Relaxed structures: Nb2C

In Nb2C, one Nb atom in 16 (site 2 of 2) was replaced by Sc, W or Pb. All runs used one cell of 24 atoms, in which the atoms and the lattice relaxed.

Nb2C (Pnma), relaxed in r2SCAN+SOC:
{"group": "Pnma", "cell": {"a": 10.971, "b": 3.094, "c": 4.977}, "sites": [["C", "4c", 0.1244, 0.75, 0.9904], ["Nb", "4c", 0.0459, 0.25, 0.2461], ["Nb", "4c", 0.2035, 0.25, 0.7353]]}

Nb2C (Pnma), relaxed in HSEsol+SOC:
{"group": "Pnma", "cell": {"a": 10.851, "b": 3.058, "c": 4.931}, "sites": [["C", "4c", 0.1244, 0.75, 0.9901], ["Nb", "4c", 0.0458, 0.25, 0.2452], ["Nb", "4c", 0.2036, 0.25, 0.7352]]}

Sc substituting for Nb (site 2 of 2) in Nb2C (Pnma), 1 in 16, relaxed in r2SCAN:
24
Lattice="-0.0036 3.1258 4.9829 -0.0036 -3.1258 4.9829 10.9399 0 -0.0081" pbc="T T T"
Nb 8.69 -0.793 1.267
C 4.143 0.781 2.422
C 6.831 -0.782 2.501
Nb 4.992 -0.778 3.696
Nb 10.475 -0.775 3.749
Sc 2.241 0.781 3.695
Nb 10.475 2.338 3.749
Nb 2.246 -2.344 3.757
Nb 7.717 -2.344 3.752
Nb 7.707 0.781 3.77
C 9.563 -2.344 4.996
C 1.342 -0.81 5.002
C 9.583 0.781 5.002
C 1.342 2.373 5.002
Nb 0.413 -2.344 6.208
Nb 5.976 -2.344 6.21
Nb 3.222 -0.795 6.194
Nb 0.488 0.781 6.233
Nb 5.935 0.781 6.22
Nb 3.222 2.357 6.194
Nb 8.686 -0.77 6.25
C 6.827 -0.781 7.484
C 4.089 0.781 7.459
Nb 4.989 -0.784 8.679

Sc substituting for Nb (site 2 of 2) in Nb2C (Pnma), 1 in 16, relaxed in PBEsol:
24
Lattice="-0.0038 3.1059 4.956 -0.0038 -3.1059 4.956 10.8241 0 -0.0084" pbc="T T T"
Nb 3.182 -0.764 1.228
C 4.095 0.776 2.426
C 6.761 -0.777 2.472
Nb 7.643 -2.329 3.711
Nb 4.957 -0.773 3.682
Nb 10.376 -0.774 3.727
Sc 2.225 0.776 3.692
Nb 7.635 0.776 3.728
Nb 10.376 2.327 3.727
Nb 2.231 -2.329 3.752
C 9.456 -2.329 4.953
C 1.334 -0.802 4.984
C 9.479 0.776 4.959
C 1.334 2.355 4.984
Nb 0.396 -2.329 6.181
Nb 5.896 -2.329 6.173
Nb 3.179 -0.789 6.183
Nb 8.584 -0.765 6.196
Nb 0.468 0.776 6.2
Nb 5.853 0.776 6.185
Nb 8.584 2.318 6.196
C 6.757 -0.776 7.428
C 4.044 0.776 7.434
Nb 4.953 -0.78 8.638

Sc substituting for Nb (site 2 of 2) in Nb2C (Pnma), 1 in 16, relaxed in r2SCAN+SOC:
24
Lattice="-0.0031 3.1262 4.9832 -0.0031 -3.1262 4.9832 10.9372 0 -0.007" pbc="T T T"
Nb 8.688 -0.793 1.268
C 4.141 0.782 2.423
C 6.829 -0.782 2.502
Nb 4.992 -0.778 3.697
Sc 2.241 0.782 3.696
Nb 2.246 -2.345 3.759
Nb 7.715 -2.345 3.752
Nb 10.473 -0.775 3.75
Nb 7.706 0.782 3.77
Nb 10.473 2.338 3.75
C 9.56 -2.345 4.996
C 1.342 -0.81 5.003
C 9.581 0.782 5.003
C 1.342 2.373 5.003
Nb 0.412 -2.345 6.208
Nb 5.975 -2.345 6.21
Nb 3.221 -0.795 6.196
Nb 0.489 0.782 6.234
Nb 5.933 0.782 6.22
Nb 3.221 2.358 6.196
Nb 8.685 -0.77 6.251
C 6.826 -0.781 7.485
C 4.089 0.782 7.46
Nb 4.989 -0.785 8.68

Sc substituting for Nb (site 2 of 2) in Nb2C (Pnma), 1 in 16, relaxed in HSE06:
24
Lattice="-0.0059 3.1054 4.9615 -0.0059 -3.1054 4.9615 10.8885 0 -0.0131" pbc="T T T"
Nb 8.65 -0.787 1.264
C 4.122 0.776 2.401
C 6.799 -0.777 2.493
Nb 2.234 -2.329 3.737
Nb 7.677 -2.329 3.739
Nb 4.961 -0.773 3.667
Nb 10.419 -0.769 3.735
Sc 2.227 0.776 3.673
Nb 10.419 2.322 3.735
Nb 7.667 0.776 3.758
C 9.517 -2.329 4.977
C 1.33 -0.804 4.976
C 9.536 0.776 4.983
C 1.33 2.357 4.976
Nb 0.415 -2.329 6.173
Nb 5.953 -2.329 6.188
Nb 3.205 -0.789 6.159
Nb 8.644 -0.766 6.225
Nb 0.487 0.776 6.201
Nb 5.908 0.776 6.199
Nb 3.205 2.342 6.159
C 4.065 0.776 7.42
C 6.793 -0.775 7.455
Nb 4.955 -0.78 8.629

Sc substituting for Nb (site 2 of 2) in Nb2C (Pnma), 1 in 16, relaxed in HSEsol+SOC:
24
Lattice="-0.0042 3.0897 4.9367 -0.0042 -3.0897 4.9367 10.8277 0 -0.0094" pbc="T T T"
Nb 8.601 -0.783 1.259
C 4.098 0.772 2.394
C 6.761 -0.773 2.482
Nb 2.225 -2.317 3.719
Nb 7.637 -2.317 3.722
Nb 4.936 -0.769 3.654
Nb 10.365 -0.766 3.716
Sc 2.218 0.772 3.657
Nb 7.627 0.772 3.74
Nb 10.365 2.311 3.716
C 9.465 -2.317 4.952
C 1.326 -0.799 4.952
C 9.484 0.772 4.958
C 1.326 2.343 4.952
Nb 0.413 -2.317 6.144
Nb 3.187 -0.784 6.132
Nb 3.187 2.329 6.132
Nb 5.919 -2.317 6.157
Nb 8.597 -0.762 6.196
Nb 0.483 0.772 6.171
Nb 5.875 0.772 6.168
C 6.757 -0.772 7.418
C 4.045 0.772 7.386
Nb 4.932 -0.776 8.591

W substituting for Nb (site 2 of 2) in Nb2C (Pnma), 1 in 16, relaxed in r2SCAN:
24
Lattice="0.0131 3.0835 4.9569 0.0131 -3.0835 4.9569 10.9444 0 0.0286" pbc="T T T"
Nb 8.727 -0.767 1.341
Nb 5.962 0.771 1.286
C 4.075 0.771 2.471
C 6.835 -0.77 2.552
Nb 4.966 -0.769 3.725
W 2.242 0.771 3.659
Nb 7.707 -2.313 3.825
Nb 10.462 -0.77 3.751
Nb 7.709 0.771 3.817
Nb 10.462 2.312 3.751
C 1.39 -0.749 4.883
C 1.39 2.291 4.883
C 9.61 -2.313 5.024
C 9.598 0.771 5.022
Nb 3.251 -0.762 6.136
Nb 3.251 2.303 6.136
Nb 0.545 -2.313 6.175
Nb 0.515 0.771 6.159
Nb 5.994 0.771 6.238
Nb 8.74 -0.775 6.298
C 4.137 0.771 7.402
C 6.848 -0.772 7.509
Nb 2.253 0.771 8.583
Nb 4.98 -0.773 8.682

W substituting for Nb (site 2 of 2) in Nb2C (Pnma), 1 in 16, relaxed in PBEsol:
24
Lattice="0.0129 3.0659 4.9295 0.0129 -3.0659 4.9295 10.8426 0 0.0283" pbc="T T T"
Nb 8.641 -0.762 1.328
Nb 5.899 0.766 1.281
C 6.777 -0.766 2.533
C 4.036 0.766 2.46
W 2.224 0.766 3.644
Nb 4.927 -0.765 3.703
Nb 10.371 -0.766 3.732
Nb 10.371 2.299 3.732
Nb 7.639 -2.299 3.798
Nb 7.641 0.766 3.791
C 1.38 -0.748 4.863
C 1.38 2.281 4.863
C 9.516 -2.299 4.991
C 9.503 0.766 4.99
Nb 0.533 -2.299 6.139
Nb 3.216 -0.758 6.107
Nb 0.502 0.766 6.124
Nb 3.216 2.291 6.107
Nb 5.933 0.766 6.205
Nb 8.654 -0.77 6.257
C 4.095 0.766 7.364
C 6.79 -0.767 7.463
Nb 2.236 0.766 8.542
Nb 4.94 -0.768 8.632

W substituting for Nb (site 2 of 2) in Nb2C (Pnma), 1 in 16, relaxed in r2SCAN+SOC:
24
Lattice="0.0131 3.0833 4.9576 0.0131 -3.0833 4.9576 10.944 0 0.0287" pbc="T T T"
Nb 8.726 -0.767 1.341
Nb 5.962 0.771 1.286
C 4.075 0.771 2.472
C 6.835 -0.77 2.553
Nb 4.966 -0.769 3.725
W 2.242 0.771 3.66
Nb 7.706 -2.312 3.825
Nb 10.462 -0.77 3.752
Nb 7.708 0.771 3.818
Nb 10.462 2.312 3.752
C 1.39 -0.75 4.884
C 1.39 2.291 4.884
C 9.61 -2.312 5.024
C 9.598 0.771 5.023
Nb 3.25 -0.762 6.137
Nb 3.25 2.303 6.137
Nb 0.545 -2.312 6.176
Nb 0.515 0.771 6.159
Nb 5.993 0.771 6.239
Nb 8.739 -0.775 6.298
C 4.137 0.771 7.403
C 6.848 -0.772 7.51
Nb 2.253 0.771 8.585
Nb 4.979 -0.773 8.683

W substituting for Nb (site 2 of 2) in Nb2C (Pnma), 1 in 16, relaxed in HSE06:
24
Lattice="0.0123 3.0622 4.9385 0.0123 -3.0622 4.9385 10.8847 0 0.027" pbc="T T T"
Nb 8.677 -0.762 1.333
Nb 5.93 0.766 1.284
C 6.798 -0.765 2.542
C 4.056 0.766 2.458
W 2.229 0.766 3.645
Nb 4.941 -0.764 3.704
Nb 10.403 -0.765 3.742
Nb 10.403 2.296 3.742
Nb 7.665 -2.297 3.807
Nb 7.667 0.766 3.8
C 1.38 -0.746 4.868
C 1.38 2.277 4.868
C 9.556 -2.297 5.005
C 9.544 0.766 5.004
Nb 0.539 -2.297 6.145
Nb 3.232 -0.756 6.115
Nb 0.511 0.766 6.131
Nb 3.232 2.287 6.115
Nb 5.96 0.766 6.219
Nb 8.69 -0.769 6.271
C 4.113 0.766 7.373
C 6.81 -0.766 7.481
Nb 4.953 -0.767 8.642
Nb 2.241 0.766 8.555

W substituting for Nb (site 2 of 2) in Nb2C (Pnma), 1 in 16, relaxed in HSEsol+SOC:
24
Lattice="0.0123 3.048 4.9143 0.0123 -3.048 4.9143 10.8252 0 0.0269" pbc="T T T"
Nb 8.63 -0.758 1.328
Nb 5.897 0.762 1.277
C 4.034 0.762 2.445
C 6.761 -0.761 2.53
W 2.218 0.762 3.627
Nb 4.914 -0.76 3.687
Nb 10.348 -0.761 3.722
Nb 10.348 2.285 3.722
Nb 7.624 -2.286 3.79
Nb 7.626 0.762 3.783
C 1.373 -0.743 4.845
C 1.373 2.267 4.845
C 9.504 -2.286 4.98
C 9.491 0.762 4.979
Nb 0.536 -2.286 6.116
Nb 3.213 -0.753 6.084
Nb 0.507 0.762 6.102
Nb 3.213 2.277 6.084
Nb 8.642 -0.766 6.242
Nb 5.927 0.762 6.187
C 4.09 0.762 7.336
C 6.774 -0.763 7.444
Nb 2.229 0.762 8.512
Nb 4.926 -0.764 8.601

Pb substituting for Nb (site 2 of 2) in Nb2C (Pnma), 1 in 16, relaxed in r2SCAN:
24
Lattice="-0.0771 3.1165 4.9908 -0.0771 -3.1165 4.9908 11.0684 0 -0.1692" pbc="T T T"
Nb 8.785 -0.793 1.194
Nb 0.407 0.779 1.341
C 4.314 0.779 2.162
C 6.887 -0.781 2.395
Nb 5.004 -0.767 3.544
Pb 2.244 0.779 3.521
Nb 2.192 -2.337 3.735
Nb 7.747 -2.337 3.654
Nb 10.499 -0.791 3.696
Nb 7.724 0.779 3.69
Nb 10.499 2.349 3.696
C 9.587 -2.337 4.942
C 9.607 0.779 4.932
C 1.187 -0.851 5.115
C 1.187 2.409 5.115
Nb 3.182 -0.77 6.043
Nb 3.182 2.328 6.043
Nb 6.019 -2.337 6.061
Nb 5.942 0.779 6.122
Nb 8.708 -0.765 6.185
Nb 0.386 0.779 6.308
C 4.025 0.779 7.346
C 6.81 -0.778 7.386
Nb 4.927 -0.791 8.535

Pb substituting for Nb (site 2 of 2) in Nb2C (Pnma), 1 in 16, relaxed in PBEsol:
24
Lattice="-0.0705 3.0942 4.9629 -0.0705 -3.0942 4.9629 10.9625 0 -0.1554" pbc="T T T"
Nb 8.698 -0.788 1.191
Nb 0.395 0.774 1.325
C 4.267 0.774 2.163
C 6.829 -0.774 2.389
Nb 4.966 -0.758 3.536
Pb 2.213 0.774 3.505
Nb 7.682 -2.321 3.639
Nb 2.182 -2.321 3.721
Nb 10.408 -0.787 3.684
Nb 7.658 0.774 3.675
Nb 10.408 2.334 3.684
C 9.495 -2.321 4.916
C 9.517 0.774 4.906
C 1.193 -0.843 5.078
C 1.193 2.39 5.078
Nb 5.972 -2.321 6.037
Nb 3.16 -0.763 6.025
Nb 3.16 2.31 6.025
Nb 5.88 0.774 6.106
Nb 8.627 -0.759 6.154
Nb 0.381 0.774 6.269
C 3.988 0.774 7.324
C 6.758 -0.773 7.352
Nb 4.895 -0.789 8.499

Pb substituting for Nb (site 2 of 2) in Nb2C (Pnma), 1 in 16, relaxed in r2SCAN+SOC:
24
Lattice="-0.0784 3.1144 4.9916 -0.0784 -3.1144 4.9916 11.0686 0 -0.1722" pbc="T T T"
Nb 8.785 -0.792 1.193
Nb 0.408 0.779 1.345
C 4.316 0.779 2.156
C 6.886 -0.78 2.393
Nb 5.002 -0.766 3.541
Pb 2.248 0.779 3.516
Nb 2.19 -2.336 3.736
Nb 7.746 -2.336 3.653
Nb 10.5 -0.79 3.696
Nb 7.723 0.779 3.689
Nb 10.5 2.347 3.696
C 9.586 -2.336 4.942
C 9.605 0.779 4.931
C 1.184 -0.85 5.119
C 1.184 2.408 5.119
Nb 3.179 -0.769 6.041
Nb 3.179 2.326 6.041
Nb 6.018 -2.336 6.058
Nb 5.94 0.779 6.121
Nb 8.706 -0.765 6.184
Nb 0.382 0.779 6.311
C 4.022 0.779 7.345
C 6.808 -0.777 7.385
Nb 4.924 -0.791 8.532

Pb substituting for Nb (site 2 of 2) in Nb2C (Pnma), 1 in 16, relaxed in HSE06:
24
Lattice="-0.0764 3.096 4.9699 -0.0764 -3.096 4.9699 10.997 0 -0.1681" pbc="T T T"
Nb 8.729 -0.786 1.188
Nb 0.408 0.774 1.328
C 4.285 0.774 2.158
C 6.845 -0.776 2.387
Nb 4.972 -0.763 3.528
Pb 2.225 0.774 3.506
Nb 7.699 -2.322 3.637
Nb 2.183 -2.322 3.714
Nb 10.433 -0.786 3.684
Nb 7.675 0.774 3.674
Nb 10.433 2.334 3.684
C 9.525 -2.322 4.925
C 9.542 0.774 4.912
C 1.181 -0.843 5.086
C 1.181 2.391 5.086
Nb 5.978 -2.322 6.042
Nb 3.157 -0.765 6.023
Nb 3.157 2.313 6.023
Nb 5.902 0.774 6.106
Nb 8.652 -0.762 6.157
Nb 0.382 0.774 6.274
C 4.002 0.774 7.315
C 6.768 -0.772 7.357
Nb 4.895 -0.785 8.497

Pb substituting for Nb (site 2 of 2) in Nb2C (Pnma), 1 in 16, relaxed in HSEsol+SOC:
24
Lattice="-0.074 3.0762 4.9456 -0.074 -3.0762 4.9456 10.9405 0 -0.1629" pbc="T T T"
Nb 8.685 -0.781 1.188
Nb 0.409 0.769 1.324
C 4.263 0.769 2.147
C 6.809 -0.771 2.38
Nb 4.944 -0.756 3.515
Pb 2.218 0.769 3.484
Nb 7.662 -2.307 3.626
Nb 2.174 -2.307 3.693
Nb 10.383 -0.78 3.668
Nb 7.636 0.769 3.663
Nb 10.383 2.318 3.668
C 9.48 -2.307 4.904
C 9.495 0.769 4.891
C 1.179 -0.835 5.058
C 1.179 2.374 5.058
Nb 5.952 -2.307 6.013
Nb 3.142 -0.76 5.993
Nb 3.142 2.298 5.993
Nb 8.611 -0.758 6.134
Nb 5.872 0.769 6.08
Nb 0.38 0.769 6.245
C 6.735 -0.767 7.325
C 3.982 0.769 7.281
Nb 4.87 -0.782 8.461
